Crystal record: Fe6MnPt (P4/mmm)

This crystal was modelled from Fe6CoPt (P4/mmm; itself made from Fe3Co by substitution) by replacing Co by Mn.

Method
Structure relaxed by PBEsol in the program VASP. Relaxed separately: the machine-learned potential PET-OMat-S.

Computing times, on virtual CPUs of a shared server
Method | k-points | One run
PBEsol (VASP) | 9×9×6 | 2.4 min on 4 CPUs
PET-OMat-S | n/a | 1.1 s on 1 CPU
One run is the wall time to compute the 8-atom cell from scratch, at fixed geometry with those k-points, plus any analysis of its bands, orbitals and charges, which differs between methods.

The density of states is a broadened average over interpolated bands, and can be 20% or more from the value at the Fermi level itself. The formation energy's elemental references include antiferromagnetic fcc Mn. Bulk Fe6MnPt was computed with parallel spins. At its relaxed geometry under PBEsol, the lower of two antiparallel starts ends about 45 meV per magnetic atom higher, and no other order was tried.

Structure
data_Fe6MnPt
_symmetry_space_group_name_H-M 'P4/mmm'
_symmetry_Int_Tables_number 123
_cell_length_a 4.032
_cell_length_b 4.032
_cell_length_c 5.727
_cell_angle_alpha 90
_cell_angle_beta 90
_cell_angle_gamma 90
loop_
_atom_site_label
_atom_site_fract_x
_atom_site_fract_y
_atom_site_fract_z
Fe1 0.5 0.5 0
Fe2 0 0.5 0.2651
Fe3 0.5 0.5 0.5
Mn1 0 0 0.5
Pt1 0 0 0

Properties
Property | PBEsol | PET-OMat-S
Formation energy (eV/atom) | 0.027 | 0.006
Spin moment per atom (μB) | 2.03 | n/a
Volume per atom (Å³) | 11.64 | 12.05
Bulk modulus (GPa) | n/a | 156
Density of states at E_F (states/eV per atom) | 1.08 | n/a

It has no band gap in PBEsol, and the states at the Fermi level are mainly Fe d and Mn d.

Stability
At 0 K, PET-OMat-S finds no imaginary vibration in a supercell of 64 atoms. In PBEsol it is unstable against its elements.